Computed properties of Cs2KNa3I6 (Cm)

This crystal was derived from CsK2Cl3 (P-3m1) by replacing Cl by I, then replacing 75% of the K by Na in an ordered pattern.

Structure relaxed by r2SCAN in the program VASP. Also run on that structure: the hybrid HSE06 (VASP). Relaxed separately: PBEsol (VASP).

Computing times, on virtual CPUs of a shared AMD EPYC server
Method | k-points | One run
r2SCAN (VASP) | 5×5×5 | not given
r2SCAN (GPAW) | 5×5×5 | 26 min on 8 CPUs
PBEsol (VASP) | 5×5×5 | not given
HSE06 (VASP) | 3×3×3 | not given
One run is the wall time to compute the 12-atom cell from scratch, at fixed geometry with those k-points, plus any analysis of its bands, orbitals and charges, which differs between methods.

Spin-orbit coupling is left out of the properties listed below, though the crystal holds I. The formation energy's elemental references include the I2 molecule.

data_Cs2KNa3I6
_symmetry_space_group_name_H-M 'Cm'
_symmetry_Int_Tables_number 8
_cell_length_a 26.211
_cell_length_b 4.875
_cell_length_c 8.49
_cell_angle_alpha 90
_cell_angle_beta 108.83
_cell_angle_gamma 90
loop_
_atom_site_label
_atom_site_fract_x
_atom_site_fract_y
_atom_site_fract_z
I1 0.2529 0 0.2409
I2 0.7561 0 0.772
I3 0.3925 0 0.7191
I4 0.897 0 0.2347
I5 0.5981 0 0.2498
I6 0.103 0 0.7856
K1 0.1772 0 0.5113
Na1 0.6773 0 0.0124
Na2 0.8249 0 0.485
Na3 0.3253 0 0.9945
Cs1 0.9944 0 0.9904
Cs2 0.5012 0 0.5043

Property | Method and value
Band gap (eV) | r2SCAN gives 4.17, HSE06 gives 4.53, PBEsol gives 3.49
Formation energy (eV/atom) | r2SCAN gives −1.706, PBEsol gives −1.518
Volume per atom (Å³) | r2SCAN gives 42.78, PBEsol gives 41.20
Harmonic-mean electron mass (m_e) | r2SCAN gives 0.342, PBEsol gives 0.302

In r2SCAN the gap is direct in this ordered cell; the valence edge is mainly I p; the conduction edge is mainly I s and Na s.

At 0 K, the machine-learned potential MACE-MPA-0 finds no imaginary vibration in a supercell of 48 atoms. Its r2SCAN energy of mixing from CsK2I3 and CsNa2I3 in the P-3m1 structure is +6 meV/atom.